Relaxed structures: Sc5Cu2

One point defect at a time was put into Sc5Cu2: Sc vacancy (next to 4 Cu and 8 Sc); Cu vacancy; He interstitial. The perfect cell has 28 atoms. Its lattice was held, and the atoms relaxed.

Sc5Cu2 (C2/c), relaxed in r2SCAN:
{"group": "C2/c", "cell": {"a": 8.914, "b": 14.347, "c": 6.239, "beta": 134.42}, "sites": [["Cu", "8f", 0.2397, 0.1178, 0.2397], ["Sc", "4e", 0, 0, 0.75], ["Sc", "4e", 0, 0.2235, 0.25], ["Sc", "4e", 0, 0.2236, 0.75], ["Sc", "8f", 0.1322, 0.4106, 0.1323]]}

Sc5Cu2 (C2/c), relaxed in PBEsol:
{"group": "C2/c", "cell": {"a": 8.859, "b": 14.025, "c": 6.166, "beta": 134.1}, "sites": [["Cu", "8f", 0.2445, 0.1193, 0.2445], ["Sc", "4e", 0, 0, 0.75], ["Sc", "4e", 0, 0.225, 0.25], ["Sc", "4e", 0, 0.225, 0.75], ["Sc", "8f", 0.1361, 0.4108, 0.1361]]}

A neutral Sc vacancy (next to 4 Cu and 8 Sc) in Sc5Cu2 (C2/c), 28-atom cell, relaxed in r2SCAN:
27
Lattice="3.1831 7.1737 3.1195 -3.1831 7.1737 -3.1195 -6.3661 0 6.2389" pbc="T T T"
Sc -3.185 7.122 -1.392
Cu -1.477 9.034 -0.125
Sc -0.912 6.164 0.397
Sc -0.114 3.25 1.565
Sc -3.183 4.113 1.56
Sc -3.183 9.986 1.56
Sc 0.024 11.018 1.626
Sc -5.454 6.164 2.723
Sc -4.132 12.912 2.958
Sc -2.418 1.143 3.111
Cu -8.015 5.498 3.149
Sc -0.765 8.317 3.128
Cu 1.743 8.813 3.089
Cu -1.642 12.581 3.087
Cu -1.542 5.407 3.152
Sc -7.378 8.517 3.207
Cu -4.889 9.034 3.244
Sc 0.949 5.738 3.281
Sc -3.181 7.122 4.511
Sc -3.207 3.844 4.613
Sc -6.366 3.478 4.679
Sc -3.069 10.424 4.674
Sc -6.366 11.167 4.679
Cu -4.717 5.498 6.21
Sc -5.354 8.517 6.151
Cu -1.743 8.813 6.27
Sc -3.183 7.187 7.799

A neutral Sc vacancy (next to 4 Cu and 8 Sc) in Sc5Cu2 (C2/c), 28-atom cell, relaxed in PBEsol:
27
Lattice="3.1808 7.0127 3.0829 -3.1808 7.0127 -3.0829 -6.3616 0 6.1657" pbc="T T T"
Sc -3.212 6.976 -1.484
Cu -1.558 8.776 -0.054
Sc -5.423 8.153 0.162
Sc -1.139 5.941 0.406
Sc -0.013 3.144 1.493
Sc -3.181 3.728 1.541
Sc -3.181 10.053 1.541
Sc 0.042 10.829 1.525
Sc -5.222 5.941 2.677
Sc -0.939 8.153 2.921
Cu -1.58 12.217 3.041
Sc -4.066 12.718 3.044
Cu -1.6 5.204 3.125
Cu -7.888 5.396 3.065
Sc 0.885 5.705 3.121
Sc -7.276 8.249 3.136
Cu 1.603 8.684 3.058
Cu -4.804 8.776 3.137
Sc -6.362 3.427 4.624
Sc -3.223 3.816 4.641
Sc -3.15 6.976 4.566
Sc -6.362 10.916 4.624
Sc -3.168 10.157 4.673
Sc -5.447 8.249 6.113
Cu -4.835 5.396 6.184
Cu -1.603 8.684 6.191
Sc -3.181 7.104 7.707

A neutral Cu vacancy in Sc5Cu2 (C2/c), 28-atom cell, relaxed in r2SCAN:
27
Lattice="3.1831 7.1737 3.1195 -3.1831 7.1737 -3.1195 -6.3661 0 6.2389" pbc="T T T"
Sc -2.942 7.224 -1.49
Cu -4.703 5.497 0.043
Cu -1.481 1.865 0.142
Sc -0.814 5.601 0.2
Sc -3.15 10.267 1.475
Sc 0.379 3.108 1.576
Sc -3.121 3.9 1.617
Sc -3.2 7.141 1.553
Sc -0.033 11.137 1.614
Sc -7.246 8.446 2.751
Sc -2.258 1.258 3
Cu -8.031 5.591 3.143
Cu -4.748 8.881 3.051
Cu -1.657 5.534 3.188
Sc -0.792 8.378 3.165
Sc -4.07 13.117 3.202
Sc 0.884 5.822 3.331
Sc -5.521 5.882 3.255
Sc -6.51 3.179 4.507
Sc -3.063 10.423 4.536
Sc -3.106 3.995 4.735
Sc -3.239 7.297 4.734
Sc -6.212 11.226 4.706
Sc -6.233 8.405 5.971
Cu -4.683 5.444 6.24
Cu -1.598 8.921 6.201
Sc -3.532 7.266 7.779

A neutral Cu vacancy in Sc5Cu2 (C2/c), 28-atom cell, relaxed in PBEsol:
27
Lattice="3.1808 7.0127 3.0829 -3.1808 7.0127 -3.0829 -6.3616 0 6.1657" pbc="T T T"
Sc -2.928 7.05 -1.481
Cu -4.728 5.339 0.037
Cu -1.508 1.822 0.139
Sc -0.84 5.458 0.196
Sc -3.164 6.98 1.531
Sc -3.14 10.067 1.476
Sc 0.368 3.047 1.567
Sc -3.114 3.803 1.592
Sc -0.012 10.867 1.578
Sc -7.255 8.259 2.737
Sc -2.225 1.222 2.988
Cu -4.766 8.725 3.02
Cu -7.996 5.438 3.079
Cu -1.617 5.396 3.15
Sc -4.1 12.828 3.134
Sc -5.498 5.765 3.197
Sc -0.821 8.204 3.155
Sc 0.908 5.708 3.278
Sc -6.461 3.122 4.489
Sc -3.063 10.234 4.517
Sc -6.208 10.938 4.616
Sc -3.118 3.904 4.651
Sc -3.272 7.158 4.678
Sc -6.257 8.196 5.944
Cu -1.566 8.724 6.126
Cu -4.713 5.305 6.157
Sc -3.521 7.093 7.684

A neutral He interstitial in Sc5Cu2 (C2/c), 28-atom cell, relaxed in r2SCAN:
29
Lattice="3.1831 7.1737 3.1195 -3.1831 7.1737 -3.1195 -6.3661 0 6.2389" pbc="T T T"
Sc -3.183 7.214 -1.56
Sc -0.865 5.846 -0.115
Cu -1.522 1.717 0.024
Cu -4.704 5.488 -0.016
Cu -1.661 8.89 -0.024
Sc 0 3.262 1.56
Sc -3.158 4.009 1.551
Sc -3.232 7.172 1.563
He 0 7.175 1.56
Sc -3.171 10.336 1.573
Sc 0 11.1 1.56
Sc -2.346 1.302 3.105
Cu -8.028 5.488 3.136
Cu -1.654 5.458 3.141
Sc -5.536 5.883 3.139
Sc -7.203 8.476 3.134
Cu -4.712 8.859 3.135
Sc -4.013 13.057 3.1
Sc 0.865 5.846 3.234
Sc -0.859 8.49 3.239
Sc -6.378 3.162 4.666
Sc -3.183 3.927 4.679
Sc -3.183 7.134 4.679
Sc -3.183 10.407 4.679
Sc -6.391 11.183 4.688
Sc -5.507 8.49 6.119
Cu -4.712 5.458 6.217
Cu -1.654 8.859 6.223
Sc -3.135 7.172 7.796

A neutral He interstitial in Sc5Cu2 (C2/c), 28-atom cell, relaxed in PBEsol:
29
Lattice="3.1808 7.0127 3.0829 -3.1808 7.0127 -3.0829 -6.3616 0 6.1657" pbc="T T T"
Sc -3.181 7.053 -1.541
Sc -0.889 5.727 -0.102
Cu -1.552 1.698 0.023
Cu -4.733 5.343 -0.01
Cu -1.629 8.71 -0.023
Sc 0 3.2 1.541
Sc -3.155 3.891 1.534
Sc -3.225 7.011 1.544
He 0 7.022 1.541
Sc -3.176 10.131 1.548
Sc 0 10.846 1.541
Sc -2.321 1.265 3.069
Cu -7.99 5.343 3.093
Cu -1.623 5.316 3.106
Sc -5.504 5.749 3.097
Sc -7.221 8.278 3.097
Cu -4.739 8.685 3.097
Sc -4.038 12.761 3.068
Sc 0.889 5.727 3.185
Sc -0.886 8.293 3.182
Sc -6.366 3.118 4.618
Sc -3.181 3.819 4.624
Sc -3.181 6.975 4.624
Sc -3.181 10.188 4.624
Sc -6.387 10.904 4.632
Cu -4.739 5.316 6.142
Sc -5.476 8.293 6.067
Cu -1.623 8.685 6.151
Sc -3.137 7.011 7.705
